SnSi5 (C2/m)

The starting structure is that of Si (Fd-3m), with 1/6 of the Si replaced by Sn in one ordered arrangement.

How was it computed?
VASP relaxed the cell in PBEsol, with PBE PAW potentials (Si, Sn_d), a 520 eV cutoff, Gaussian smearing of 0.1 eV. That geometry also served for the hybrid HSE06@PBE (GPAW) and r2SCAN (VASP). A copy was also relaxed with the machine-learned potential PET-OMat-S.

Computing times, on virtual CPUs of a shared server
Method | k-points | One run
PBEsol (VASP) | 8×4×8 | not given
r2SCAN (VASP) | 8×4×8 | not given
HSE06@PBE (GPAW) | 5×3×5 | 15 min on 6 CPUs
PET-OMat-S | n/a | under 1 s on 1 CPU
One run is the wall time to compute the 12-atom cell from scratch, at fixed geometry with those k-points, plus any analysis of its bands, orbitals and charges, which differs between methods.

In r2SCAN, the conduction edge lies off the points of symmetry and was only roughly located, which at times puts the electron mass 10% or more off.

Where are the atoms?
data_SnSi5
_symmetry_space_group_name_H-M 'C2/m'
_symmetry_Int_Tables_number 12
_cell_length_a 17.36
_cell_length_b 3.962
_cell_length_c 7.933
_cell_angle_alpha 90
_cell_angle_beta 103.2
_cell_angle_gamma 90
loop_
_atom_site_label
_atom_site_fract_x
_atom_site_fract_y
_atom_site_fract_z
Si1 0.3835 0 0.0744
Si2 0.3821 0 0.5584
Si3 0.3047 0 0.2764
Si4 0.0384 0 0.893
Si5 0.04 0 0.3962
Sn1 0.7103 0 0.2291

What is known of its stability?
At 0 K, PET-OMat-S finds no imaginary vibration in a supercell of 24 atoms. In PBEsol it is unstable against its elements.

What does the calculation predict?
Property | Method and value
Band gap (eV) | PBEsol gives 0.21, HSE06@PBE gives 0.83, r2SCAN gives 0.49
Formation energy (eV/atom) | PBEsol gives 0.071, PET-OMat-S gives 0.078
Volume per atom (Å³) | PBEsol gives 22.14, PET-OMat-S gives 22.61
Bulk modulus (GPa) | PET-OMat-S gives 75
Harmonic-mean electron mass (m_e) | r2SCAN gives 0.270
Harmonic-mean hole mass (m_e) | r2SCAN gives 0.19